MnRuAl (P4/nmm)

This crystal was derived from MnFeAl (P4/nmm) by replacing Fe by Ru.

Method
The geometry is from PBEsol (our DFT code, 420 eV cutoff) under symmetry constraints. Values from the hybrid HSE06 (our DFT code), the machine-learned potential PET-OMat-S and rMS-RPBEl (VASP) follow a separate relaxation.

Computing times, on virtual CPUs of a shared AMD EPYC server
Method | k-points | One run
PBEsol (our DFT code) | 13×13×4 | 28 s on 1 CPU
rMS-RPBEl (VASP) | 13×13×4 | not given
r2SCAN (our DFT code) | 13×13×4 | 29 s on 1 CPU
HSE06 (our DFT code) | 11×11×3 | 79 s on 2 CPUs
PET-OMat-S | n/a | under 1 s on 1 CPU
PBEsol+DMFT (w2dynamics) | 18×18×6 | not given
One run is the wall time to compute the 6-atom cell from scratch, at fixed geometry with those k-points, plus any analysis of its bands, orbitals and charges, which differs between methods. DMFT's k-points and times are for primitive cells, which can have fewer atoms, and one run covers its bands and all the iterations of its loop.

The properties listed below are for a state with no moment on Mn. The formation energy's elemental references include antiferromagnetic fcc Mn. HSE06 tends to make a metal's bands too wide and its moments too large, so a GGA is often nearer to measurement. rMS-RPBEl is a regularised meta-GGA “made simple”, meant for molecules on metals. The density of states is a broadened average over interpolated bands, and can be 20% or more from the value at the Fermi level itself.

Structure
The crystal is tetragonal (P4/nmm). Its primitive cell in POSCAR format:
MnRuAl
1.0
2.8176 0 0
0 2.8176 0
0 0 9.2687
Al Mn Ru
2 2 2
Direct
0.5 0 0.7679
0 0.5 0.2321
0.5 0 0.0689
0 0.5 0.9311
0.5 0 0.4071
0 0.5 0.5929

Properties
Property | PBEsol | HSE06 | PET-OMat-S | rMS-RPBEl
Formation energy (eV/atom) | −0.288 | 0.284 | −0.299 | −0.244
Volume per atom (Å³) | 12.26 | 12.26 | 12.61 | 12.50
Bulk modulus (GPa) | 237 | 234 | 205 | n/a
Density of states at E_F (states/eV per atom) | 1.06 | 0.63 | n/a | 1.00
Shear modulus (GPa) | 131 | 146 | 110 | n/a
Debye temperature from elasticity (K) | 573 | 602 | 527 | n/a
Highest phonon at Γ (cm⁻¹) | 377 | 390 | 363 | n/a

It has no band gap in PBEsol, and the states at the Fermi level are mainly Mn d and Ru d. It has none in HSE06 either. Dynamical mean-field theory (PBEsol+DMFT in w2dynamics; U = 6 eV and J = 0.76 eV on Mn d; U = 4.7 eV and J = 0.62 eV on Ru d) describes the paramagnet at 600 K. Such results depend on U and J. The paramagnet is a Fermi liquid. It has a mass enhancement of 1.4 and no large unscreened d moment.

Stability
At 0 K, PBEsol finds no imaginary vibration at the zone centre.